Computed properties of SnSi4CGe4 (P1)

This crystal was modelled from Si5CGe4 (I-4; itself made from SiGe by substitution) by replacing 20% of the Si by Sn in an ordered pattern.

We optimised the atoms and lattice with plane-wave r2SCAN in VASP. We then ran the hybrid HSE06 (VASP) on the result. For comparison we relaxed it with PBEsol (VASP).

Computing times, on virtual CPUs of a shared AMD EPYC server
Method | k-points | One run
r2SCAN (VASP) | 6×6×6 | not given
r2SCAN (GPAW) | 6×6×6 | 7.7 min on 8 CPUs
PBEsol (VASP) | 6×6×6 | not given
mBJ (VASP) | 6×6×6 | not given
HSE06 (VASP) | 3×3×3 | not given
One run is the wall time to compute the 10-atom cell from scratch, at fixed geometry with those k-points, plus any analysis of its bands, orbitals and charges, which differs between methods.

The formation energy's elemental references include diamond-cubic C.

The crystal is triclinic (P1). Its primitive cell in JSON:
{"lattice_angstrom": [[-4.3126, 4.2806, 2.7408], [4.2795, -4.278, 2.6847], [4.2596, 4.2252, -2.7368]], "species": ["C", "Sn", "Si", "Si", "Si", "Si", "Ge", "Ge", "Ge", "Ge"], "fractional": [[0.2814, 0.7573, 0.4914], [0.9543, 0.7221, 0.5941], [0.5002, 0.5038, 0.0076], [0.1283, 0.3717, 0.4051], [0.6361, 0.0404, 0.7582], [0.2878, 0.866, 0.237], [0.4214, 0.3189, 0.2952], [0.0531, 0.1866, 0.6941], [0.6485, 0.9613, 0.1055], [0.839, 0.5219, 0.912]]}

Property | Method and value
Band gap (eV) | r2SCAN gives 0.53, HSE06 gives 0.84, PBEsol gives 0.21
Formation energy (eV/atom) | r2SCAN gives 0.115, PBEsol gives 0.109
Volume per atom (Å³) | r2SCAN gives 19.70, PBEsol gives 19.59
Harmonic-mean electron mass (m_e) | r2SCAN gives 0.267

In r2SCAN the gap is indirect; the valence edge is mainly Ge p and Si p.

At 0 K, the machine-learned potential PET-MAD-S 1.6 finds no imaginary vibration in a supercell of 80 atoms. In r2SCAN it is unstable against its elements.